Relaxed structures: LaRhP

In LaRhP, every Rh atom was replaced by Cu, Ru or Ir. Each began in the structure of LaRhP, and the atoms and the lattice relaxed within its symmetry.

LaRhP (P63/mmc), relaxed in WC (Quantum ESPRESSO):
{"group": "P6_3/mmc", "cell": {"a": 4.096, "c": 8.314}, "sites": [["La", "2a", 0, 0, 0], ["P", "2d", "1/3", "2/3", 0.75], ["Rh", "2c", "1/3", "2/3", 0.25]]}

LaRhP (P63/mmc), relaxed in SCAN (VASP):
{"group": "P6_3/mmc", "cell": {"a": 4.098, "c": 8.44}, "sites": [["La", "2a", 0, 0, 0], ["P", "2d", "1/3", "2/3", 0.75], ["Rh", "2c", "1/3", "2/3", 0.25]]}

LaRhP (P63/mmc), relaxed in TM (VASP):
{"group": "P6_3/mmc", "cell": {"a": 4.115, "c": 8.256}, "sites": [["La", "2a", 0, 0, 0], ["P", "2d", "1/3", "2/3", 0.75], ["Rh", "2c", "1/3", "2/3", 0.25]]}

LaCuP (P63/mmc), relaxed in r2SCAN (our DFT code):
{"group": "P6_3/mmc", "cell": {"a": 4.022, "c": 8.574}, "sites": [["Cu", "2c", "1/3", "2/3", 0.25], ["La", "2a", 0, 0, 0], ["P", "2d", "1/3", "2/3", 0.75]]}

LaCuP (P63/mmc), relaxed in WC (Quantum ESPRESSO):
{"group": "P6_3/mmc", "cell": {"a": 3.994, "c": 8.431}, "sites": [["Cu", "2c", "1/3", "2/3", 0.25], ["La", "2a", 0, 0, 0], ["P", "2d", "1/3", "2/3", 0.75]]}

LaCuP (P63/mmc), relaxed in SCAN (VASP):
{"group": "P6_3/mmc", "cell": {"a": 4.006, "c": 8.548}, "sites": [["Cu", "2c", "1/3", "2/3", 0.25], ["La", "2a", 0, 0, 0], ["P", "2d", "1/3", "2/3", 0.75]]}

LaCuP (P63/mmc), relaxed in TM (VASP):
{"group": "P6_3/mmc", "cell": {"a": 4.005, "c": 8.396}, "sites": [["Cu", "2c", "1/3", "2/3", 0.25], ["La", "2a", 0, 0, 0], ["P", "2d", "1/3", "2/3", 0.75]]}

LaRuP (P63/mmc), relaxed in PBEsol (our DFT code):
{"group": "P6_3/mmc", "cell": {"a": 4.04, "c": 8.466}, "sites": [["La", "2a", 0, 0, 0], ["P", "2d", "1/3", "2/3", 0.75], ["Ru", "2c", "1/3", "2/3", 0.25]]}

LaRuP (P63/mmc), relaxed in WC (Quantum ESPRESSO):
{"group": "P6_3/mmc", "cell": {"a": 4.047, "c": 8.498}, "sites": [["La", "2a", 0, 0, 0], ["P", "2d", "1/3", "2/3", 0.75], ["Ru", "2c", "1/3", "2/3", 0.25]]}

LaRuP (P63/mmc), relaxed in SCAN (VASP):
{"group": "P6_3/mmc", "cell": {"a": 4.043, "c": 8.685}, "sites": [["La", "2a", 0, 0, 0], ["P", "2d", "1/3", "2/3", 0.75], ["Ru", "2c", "1/3", "2/3", 0.25]]}

LaRuP (P63/mmc), relaxed in TM (VASP):
{"group": "P6_3/mmc", "cell": {"a": 4.062, "c": 8.457}, "sites": [["La", "2a", 0, 0, 0], ["P", "2d", "1/3", "2/3", 0.75], ["Ru", "2c", "1/3", "2/3", 0.25]]}

LaIrP (P63/mmc), relaxed in r2SCAN (our DFT code):
{"group": "P6_3/mmc", "cell": {"a": 4.096, "c": 8.603}, "sites": [["Ir", "2c", "1/3", "2/3", 0.25], ["La", "2a", 0, 0, 0], ["P", "2d", "1/3", "2/3", 0.75]]}

LaIrP (P63/mmc), relaxed in PBEsol (our DFT code):
{"group": "P6_3/mmc", "cell": {"a": 4.074, "c": 8.438}, "sites": [["Ir", "2c", "1/3", "2/3", 0.25], ["La", "2a", 0, 0, 0], ["P", "2d", "1/3", "2/3", 0.75]]}

LaIrP (P63/mmc), relaxed in WC (Quantum ESPRESSO):
{"group": "P6_3/mmc", "cell": {"a": 4.084, "c": 8.446}, "sites": [["Ir", "2c", "1/3", "2/3", 0.25], ["La", "2a", 0, 0, 0], ["P", "2d", "1/3", "2/3", 0.75]]}

LaIrP (P63/mmc), relaxed in SCAN (VASP):
{"group": "P6_3/mmc", "cell": {"a": 4.062, "c": 8.61}, "sites": [["Ir", "2c", "1/3", "2/3", 0.25], ["La", "2a", 0, 0, 0], ["P", "2d", "1/3", "2/3", 0.75]]}

LaIrP (P63/mmc), relaxed in TM (VASP):
{"group": "P6_3/mmc", "cell": {"a": 4.091, "c": 8.416}, "sites": [["Ir", "2c", "1/3", "2/3", 0.25], ["La", "2a", 0, 0, 0], ["P", "2d", "1/3", "2/3", 0.75]]}

LaCuP (P63/mmc), held on the lattice of LaRhP, relaxed in r2SCAN (our DFT code):
{"group": "P6_3/mmc", "cell": {"a": 4.119, "c": 8.429}, "sites": [["Cu", "2c", "1/3", "2/3", 0.25], ["La", "2a", 0, 0, 0], ["P", "2d", "1/3", "2/3", 0.75]]}

LaCuP (P63/mmc), held on the lattice of LaRhP, relaxed in PBEsol (our DFT code):
{"group": "P6_3/mmc", "cell": {"a": 4.085, "c": 8.295}, "sites": [["Cu", "2c", "1/3", "2/3", 0.25], ["La", "2a", 0, 0, 0], ["P", "2d", "1/3", "2/3", 0.75]]}

LaCuP (P63/mmc), held on the lattice of LaRhP, relaxed in WC (Quantum ESPRESSO):
{"group": "P6_3/mmc", "cell": {"a": 4.096, "c": 8.314}, "sites": [["Cu", "2c", "1/3", "2/3", 0.25], ["La", "2a", 0, 0, 0], ["P", "2d", "1/3", "2/3", 0.75]]}

LaCuP (P63/mmc), held on the lattice of LaRhP, relaxed in SCAN (VASP):
{"group": "P6_3/mmc", "cell": {"a": 4.098, "c": 8.439}, "sites": [["Cu", "2c", "1/3", "2/3", 0.25], ["La", "2a", 0, 0, 0], ["P", "2d", "1/3", "2/3", 0.75]]}

LaCuP (P63/mmc), held on the lattice of LaRhP, relaxed in TM (VASP):
{"group": "P6_3/mmc", "cell": {"a": 4.115, "c": 8.257}, "sites": [["Cu", "2c", "1/3", "2/3", 0.25], ["La", "2a", 0, 0, 0], ["P", "2d", "1/3", "2/3", 0.75]]}
